Mn2PtPd2Ni3 (Pmm2)

This crystal was built from Fe2PtPd2Ni3 (Pmm2; itself made from Ni3Fe by substitution) by replacing Fe by Mn.

Method
We optimised the atoms and lattice with plane-wave PBEsol in VASP, keeping the symmetry. For comparison we relaxed it with the machine-learned potential PET-OMat-S.

Computing times, on virtual CPUs of a shared server
Method | k-points | Work | Runs | Total CPU time
PBEsol (VASP) | 10×10×5 | 5 cells of 8 atoms, relaxed | 39 | 10 h
PET-OMat-S | n/a | 5 cells of 8 atoms, relaxed, some with phonons and elastic constants | 266 | 1.6 min
This crystal was computed as one of a series. A total includes any relaxation, mostly from another method's geometry, and further runs for band edges, spin states, other properties or references, whose cells and meshes can differ.

The formation energy's elemental references include antiferromagnetic fcc Mn. The density of states is a broadened average over interpolated bands, and can be 20% or more from the value at the Fermi level itself. The spins were started parallel, and another order may lie lower.

Structure
The crystal is orthorhombic (Pmm2). Its primitive cell in POSCAR format:
Mn2PtPd2Ni3
1.0
3.7243 0 0
0 3.6525 0
0 0 7.4277
Mn Ni Pd Pt
2 3 2 1
Direct
0 0 0.0005
0 0 0.5006
0.5 0 0.7381
0.5 0 0.2612
0.5 0.5 0.5002
0 0.5 0.7401
0.5 0.5 0.9986
0 0.5 0.2608

Properties
Property | PBEsol | PET-OMat-S
Formation energy (eV/atom) | −0.151 | −0.200
Spin moment per atom (μB) | 1.15 | n/a
Volume per atom (Å³) | 12.63 | 13.24
Bulk modulus (GPa) | n/a | 154
Density of states at E_F (states/eV per atom) | 0.97 | n/a

It has no band gap in PBEsol, and the states at the Fermi level are mainly Ni d and Mn d. Local-orbital PBEsol in the program CP2K has no result, as it didn't converge within the allowed steps.

Stability
At 0 K, PET-OMat-S finds no imaginary vibration in a supercell of 32 atoms.